Relaxed structures: PNO2F6

Hydrostatic pressure was applied to PNO2F6. The atoms and the lattice relaxed at each pressure.

PNO2F6 (C2/m), relaxed in HSE06+D3 (VASP):
{"group": "C2/m", "cell": {"a": 8.73, "b": 5.681, "c": 4.904, "beta": 91.09}, "sites": [["F", "4i", 0.1175, 0, 0.7524], ["F", "8j", 0.1002, 0.2018, 0.1525], ["N", "2d", 0, 0.5, 0.5], ["O", "4i", 0.1172, 0.5, 0.5981], ["P", "2a", 0, 0, 0]]}

PNO2F6 (C2/m), relaxed in r2SCAN+D3(BJ) (VASP):
{"group": "C2/m", "cell": {"a": 8.563, "b": 5.531, "c": 4.789, "beta": 91.23}, "sites": [["F", "4i", 0.1148, 0, 0.7378], ["F", "8j", 0.1058, 0.208, 0.1501], ["N", "2d", 0, 0.5, 0.5], ["O", "4i", 0.1192, 0.5, 0.6065], ["P", "2a", 0, 0, 0]]}

PNO2F6 (C2/m), relaxed in LDA (SIESTA):
{"group": "C2/m", "cell": {"a": 8.182, "b": 5.203, "c": 4.614, "beta": 92.13}, "sites": [["F", "4i", 0.1135, 0, 0.7187], ["F", "8j", 0.1156, 0.2223, 0.1495], ["N", "2d", 0, 0.5, 0.5], ["O", "4i", 0.1254, 0.5, 0.6181], ["P", "2a", 0, 0, 0]]}

PNO2F6 (C2/m), at 0.5 GPa, relaxed in HSE06+D3 (VASP):
{"group": "C2/m", "cell": {"a": 8.633, "b": 5.638, "c": 4.869, "beta": 91.13}, "sites": [["F", "4i", 0.1173, 0, 0.7485], ["F", "8j", 0.1022, 0.2032, 0.1517], ["N", "2d", 0, 0.5, 0.5], ["O", "4i", 0.1182, 0.5, 0.6002], ["P", "2a", 0, 0, 0]]}

PNO2F6 (C2/m), at 0.5 GPa, relaxed in rev-vdW-DF2 (VASP):
{"group": "C2/m", "cell": {"a": 8.594, "b": 5.553, "c": 4.82, "beta": 91.25}, "sites": [["F", "4i", 0.1149, 0, 0.7357], ["F", "8j", 0.1069, 0.2094, 0.1498], ["N", "2d", 0, 0.5, 0.5], ["O", "4i", 0.1196, 0.5, 0.6065], ["P", "2a", 0, 0, 0]]}

PNO2F6 (C2/m), at 0.5 GPa, relaxed in r2SCAN+D3(BJ) (VASP):
{"group": "C2/m", "cell": {"a": 8.494, "b": 5.5, "c": 4.762, "beta": 91.24}, "sites": [["F", "4i", 0.1149, 0, 0.7352], ["F", "8j", 0.107, 0.2091, 0.1498], ["N", "2d", 0, 0.5, 0.5], ["O", "4i", 0.1199, 0.5, 0.6082], ["P", "2a", 0, 0, 0]]}

PNO2F6 (C2/m), at 0.5 GPa, relaxed in LDA (SIESTA):
{"group": "C2/m", "cell": {"a": 8.151, "b": 5.195, "c": 4.594, "beta": 92.06}, "sites": [["F", "4i", 0.1138, 0, 0.7172], ["F", "8j", 0.116, 0.2226, 0.1496], ["N", "2d", 0, 0.5, 0.5], ["O", "4i", 0.1256, 0.5, 0.619], ["P", "2a", 0, 0, 0]]}

PNO2F6 (C2/m), at 1 GPa, relaxed in LDA (SIESTA):
{"group": "C2/m", "cell": {"a": 8.125, "b": 5.182, "c": 4.578, "beta": 92.03}, "sites": [["F", "4i", 0.1139, 0, 0.716], ["F", "8j", 0.1165, 0.2231, 0.1496], ["N", "2d", 0, 0.5, 0.5], ["O", "4i", 0.1259, 0.5, 0.6198], ["P", "2a", 0, 0, 0]]}

PNO2F6 (C2/m), at 2 GPa, relaxed in HSE06+D3 (VASP):
{"group": "C2/m", "cell": {"a": 8.462, "b": 5.544, "c": 4.787, "beta": 91.12}, "sites": [["F", "4i", 0.1164, 0, 0.7397], ["F", "8j", 0.1059, 0.2064, 0.1499], ["N", "2d", 0, 0.5, 0.5], ["O", "4i", 0.1198, 0.5, 0.6045], ["P", "2a", 0, 0, 0]]}

PNO2F6 (C2/m), at 2 GPa, relaxed in rev-vdW-DF2 (VASP):
{"group": "C2/m", "cell": {"a": 8.427, "b": 5.464, "c": 4.741, "beta": 91.29}, "sites": [["F", "4i", 0.1148, 0, 0.7286], ["F", "8j", 0.1101, 0.2126, 0.1491], ["N", "2d", 0, 0.5, 0.5], ["O", "4i", 0.1212, 0.5, 0.6112], ["P", "2a", 0, 0, 0]]}

PNO2F6 (C2/m), at 2 GPa, relaxed in r2SCAN+D3(BJ) (VASP):
{"group": "C2/m", "cell": {"a": 8.342, "b": 5.419, "c": 4.694, "beta": 91.26}, "sites": [["F", "4i", 0.1148, 0, 0.7288], ["F", "8j", 0.1099, 0.212, 0.149], ["N", "2d", 0, 0.5, 0.5], ["O", "4i", 0.1214, 0.5, 0.6121], ["P", "2a", 0, 0, 0]]}

PNO2F6 (C2/m), at 2 GPa, relaxed in LDA (SIESTA):
{"group": "C2/m", "cell": {"a": 8.078, "b": 5.156, "c": 4.552, "beta": 92.02}, "sites": [["F", "4i", 0.1141, 0, 0.7139], ["F", "8j", 0.1173, 0.2241, 0.1496], ["N", "2d", 0, 0.5, 0.5], ["O", "4i", 0.1262, 0.5, 0.6217], ["P", "2a", 0, 0, 0]]}
